Tetragonal CaLa2YRu from first principles

This crystal was derived from SrLa2YRu (P4/mmm) by replacing Sr by Ca.

Method
We optimised the atoms and lattice with plane-wave r2SCAN in our DFT code, keeping the symmetry. For comparison we relaxed it with PBEsol (our DFT code).

Computing times, on virtual CPUs of a shared AMD EPYC server
Method | k-points | One run
r2SCAN (our DFT code) | 7×7×7 | 40 s on 1 CPU
PBEsol (our DFT code) | 7×7×7 | 33 s on 1 CPU
TPSS (Quantum ESPRESSO) | 7×7×7 | not given
TM (VASP) | 7×7×7 | not given
HSE06 (our DFT code) | 6×6×6 | 54 s on 4 CPUs
HISS+SOC (our DFT code) | 6×6×6 | 2.7 min on 12 CPUs
PBEsol+DMFT (w2dynamics) | 6×6×6 | not given
One run is the wall time to compute the 5-atom cell from scratch, at fixed geometry with those k-points, plus any analysis of its bands, orbitals and charges, which differs between methods. DMFT's k-points and times are for primitive cells, which can have fewer atoms, and one run covers its bands and all the iterations of its loop.

The plasma energy is the unscreened one, from the bands' slopes on the Fermi surface, which was sampled on a fine grid of its own, and not on the k-mesh. It is not the plasmon's energy, which is shifted by transitions between bands. Among metals that have been measured, Drude fits to optical data mostly come within 10% of such values for simple and noble metals. They are up to about 40% lower for transition metals and their compounds, and lower still for strongly correlated ones. The mean over directions is a root mean square. The product ρλ of resistivity and mean free path follows from the Fermi surface alone, which was sampled on a fine grid of its own, and not on the k-mesh. It assumes one mean free path λ for all electrons, and gives neither ρ nor λ by itself. The smaller it is, the less resistivity a thin film's or wire's surfaces add. As a guide to real films it is rough: among metals that have been measured, fits to resistivity against thickness match it for some, and are larger for most, at times tenfold. The mean over directions is a harmonic one. The k-mesh alone can make changes of about 3% in the density of states, so its trend here is hardly resolved.

Properties
Property | Method and value
Formation energy (eV/atom) | r2SCAN gives −0.175, PBEsol gives −0.102
Volume per atom (Å³) | r2SCAN gives 34.92, PBEsol gives 33.26
Drude plasma energy (mean over directions), in eV | r2SCAN gives 3.12, PBEsol gives 3.28
Resistivity times mean free path, ρλ (mean over directions), in 10⁻¹⁶ Ω m² | r2SCAN gives 19.6, PBEsol gives 17.8

It has no band gap in r2SCAN, and the states at the Fermi level are mainly La d and Y d. It has none in HSE06 or HISS+SOC either. WC in the program GPAW has no result, as it didn't converge within the allowed steps. Dynamical mean-field theory (PBEsol+DMFT in w2dynamics; U = 4.7 eV and J = 0.62 eV on Ru d; no 4f states) describes the paramagnet at 600 K. Such results depend on U and J. The paramagnet is a Fermi liquid. It has a mass enhancement of 1.0 and no large unscreened d moment.

Stability
At 0 K, PBEsol finds an imaginary vibration in a supercell of 40 atoms, which may only come from too few k-points, though local-orbital PBEsol in the program SIESTA finds no imaginary vibration at the zone centre.

Structure
The crystal is tetragonal (P4/mmm). Its primitive cell in POSCAR format:
CaLa2YRu
1.0
5.576 0 0
0 5.576 0
0 0 5.616
Ca Y Ru La
1 1 1 2
Direct
0 0 0
0.5 0.5 0
0.5 0.5 0.5
0 0.5 0.5
0.5 0 0.5